Crystal record: C14H10Bi4 (P-1)

This crystal was derived from C14H10N4 (P-1) by replacing N by Bi.

Structure relaxed by r2SCAN+D3(BJ) in our DFT code. Relaxed separately: rVV10 (our DFT code).

Computing times, on virtual CPUs of a shared AMD EPYC server
Method | k-points | One run
r2SCAN+D3(BJ) (our DFT code) | 3×3×3 | 59 s on 1 CPU
r2SCAN+D3(BJ) (VASP) | 3×3×3 | not given
rVV10 (our DFT code) | 3×3×3 | 40 s on 1 CPU
r2SCAN+D4 (VASP) | 3×3×3 | not given
TASK (VASP) | 3×3×3 | not given
One run is the wall time to compute the 28-atom cell from scratch, at fixed geometry with those k-points, plus any analysis of its bands, orbitals and charges, which differs between methods.

An atom moved by 2.3 Å as the cell relaxed, so its bonds may not be those that it was built with. The cell's proportions changed by 73% as it relaxed. The formation energy's elemental references include diamond-cubic C. A review of the runs doubts the volume per atom, bulk modulus and shear modulus from r2SCAN+D3(BJ) (our DFT code) and rVV10 (our DFT code), as the k-mesh, or the interpolation on it, may be too coarse.

Triclinic, P-1 (No. 2), with a = 6.426 Å, b = 7.881 Å, c = 7.989 Å, α = 89.7°, β = 81.5°, γ = 69.3°
H 2i (0.216, 0.554, 0.577), 2i (0.319, 0.802, 0.001), 2i (0.312, 0.088, 0.926), 2i (0.157, 0.356, 0.251), 2i (0.341, 0.533, 0.079)
C 2i (0.742, 0.332, 0.383), 2i (0.781, 0.293, 0.214), 2i (0.723, 0.157, 0.124), 2i (0.270, 0.009, 0.834), 2i (0.890, 0.399, 0.103), 2i (0.085, 0.422, 0.142), 2i (0.191, 0.521, 0.043)
Bi 2i (0.170, 0.162, 0.602), 2i (0.657, 0.186, 0.611)

Method | Formation energy (eV/atom) | Volume per atom (Å³) | Bulk modulus (GPa) | Shear modulus (GPa)
r2SCAN+D3(BJ) | 0.184 | 13.35 | n/a | n/a
rVV10 | 0.147 | 13.59 | 19 | 8

It has no band gap in r2SCAN+D3(BJ). The machine-learned potential SevenNet-l3i5+D3(BJ) has no result, as it relaxes the crystal to another structure.

At 0 K, rVV10 finds no imaginary vibration at the zone centre. In r2SCAN+D3(BJ) it is unstable against its elements.